Tetragonal LaCo9Ge4 from first principles

The starting structure is that of LaFe9Si4 (I4/mcm), with Fe replaced by Co, and Si replaced by Ge.

VASP relaxed the atoms and the lattice in PBE, with PBE PAW potentials (Co, Ge_d, La), a 520 eV cutoff, Gaussian smearing of 0.1 eV and 5×5×5 k-points along the computed cell's own vectors. The spins are collinear and spin–orbit coupling is left out, so no moment has an orbital part. An atom's moment is the part within a sphere round it, so the atoms' moments needn't add up to the cell's. In a test, such moments on V to Ni lay typically 0.2 to 0.4 μB from measured ordered moments.

Computing times, on virtual CPUs of a shared server
Method | k-points | Work | Runs | Total CPU time
PBE (VASP) | 5×5×5 | 1 cell of 28 atoms, relaxed | 2 | 3.8 h
A total includes any relaxation, mostly from another method's geometry, and further runs for band edges, spin states, other properties or references, whose cells and meshes can differ.

The PBE formation energy is against the pure elements, each relaxed by the same method, and has no fitted corrections. In a test on known compounds, such values lay typically 0.05 eV per atom from measured enthalpies, and over 0.18 in one case of ten. It doesn't show whether the crystal is stable against other compounds.

The crystal is tetragonal, I4/mcm (No. 140), with a = 7.912 Å, c = 11.853 Å. These and the sites are of the conventional cell, and the computed one has 28 atoms.

Element | Site | Position | Spin moment in PBE (μB)
Co | 16k | 0.1998, 0.0656, 0 | 1.21
Co | 16l | 0.3774, 0.1226, 0.1773 | 0.44
Co | 4d | 0, 1/2, 0 | 0.76
Ge | 16l | 0.1728, 0.3272, 0.1251 | −0.04
La | 4a | 0, 0, 1/4 | −0.06

Net spin moment of the 28-atom cell: PBE gives 13.88 μB
Formation energy: PBE gives −0.269 eV/atom
Volume: PBE gives 13.25 Å³ per atom

In PBE the state given has parallel spins, and no gap or one of under 0.1 eV. Its spins started with sizes of 2.5 μB on Co. The crystal was relaxed from a start with parallel spins. No other order was tried, so the true one is left open. The relaxation kept the symmetry of the atoms and their starting spins. Any distortions of under 0.02 Å were then averaged out.

The measured lattice constant a is 7.9827 Å at 295 K (Gold et al., 2010; the middle of 3 reports), while PBE gives 7.912 Å. The measured lattice constant c is 11.8743 Å at 295 K (Gold et al., 2010; the middle of 3 reports), while PBE gives 11.853 Å.